Relaxed structures: Pd2Al3

Films of Pd2Al3 with (0001) faces were cut to different thicknesses. Each has the bulk's composition, and bare surfaces. The in-plane lattice was held at the bulk's, and all atoms relaxed.

The (0001) surface of Pd2Al3 (P-3m1), 5.2 Å film, relaxed in PBE (VASP):
5
Lattice="4.2406 0 0 -2.1203 3.6725 0 0 0 16.7077" pbc="T T F"
Al 0 2.448 6.674
Pd 2.12 1.224 7.413
Al 0 0 8.354
Pd 0 2.448 9.295
Al 2.12 1.224 10.034

The (0001) surface of Pd2Al3 (P-3m1), 10.4 Å film, relaxed in PBE (VASP):
10
Lattice="4.2406 0 0 -2.1203 3.6725 0 0 0 21.9297" pbc="T T F"
Al 0 2.448 6.654
Pd 2.12 1.224 7.51
Al 0 0 8.252
Pd 0 2.448 9.248
Al 2.12 1.224 10.157
Al 0 2.448 11.772
Pd 2.12 1.224 12.681
Al 0 0 13.678
Pd 0 2.448 14.42
Al 2.12 1.224 15.276

The (0001) surface of Pd2Al3 (P-3m1), 15.7 Å film, relaxed in PBE (VASP):
15
Lattice="4.2406 0 0 -2.1203 3.6725 0 0 0 27.1518" pbc="T T F"
Al 0 2.448 6.606
Pd 2.12 1.224 7.483
Al 0 0 8.268
Pd 0 2.448 9.224
Al 2.12 1.224 10.177
Al 0 2.448 11.73
Pd 2.12 1.224 12.755
Al 0 0 13.576
Pd 0 2.448 14.397
Al 2.12 1.224 15.421
Al 0 2.448 16.975
Pd 2.12 1.224 17.928
Al 0 0 18.883
Pd 0 2.448 19.669
Al 2.12 1.224 20.546

The (0001) surface of Pd2Al3 (P-3m1), 20.9 Å film, relaxed in PBE (VASP):
20
Lattice="4.2406 0 0 -2.1203 3.6725 0 0 0 32.3738" pbc="T T F"
Al 0 2.448 6.645
Pd 2.12 1.224 7.519
Al 0 0 8.293
Pd 0 2.448 9.253
Al 2.12 1.224 10.196
Al 0 2.448 11.757
Pd 2.12 1.224 12.762
Al 0 0 13.599
Pd 0 2.448 14.401
Al 2.12 1.224 15.438
Al 0 2.448 16.936
Pd 2.12 1.224 17.973
Al 0 0 18.775
Pd 0 2.448 19.612
Al 2.12 1.224 20.617
Al 0 2.448 22.178
Pd 2.12 1.224 23.121
Al 0 0 24.081
Pd 0 2.448 24.854
Al 2.12 1.224 25.728
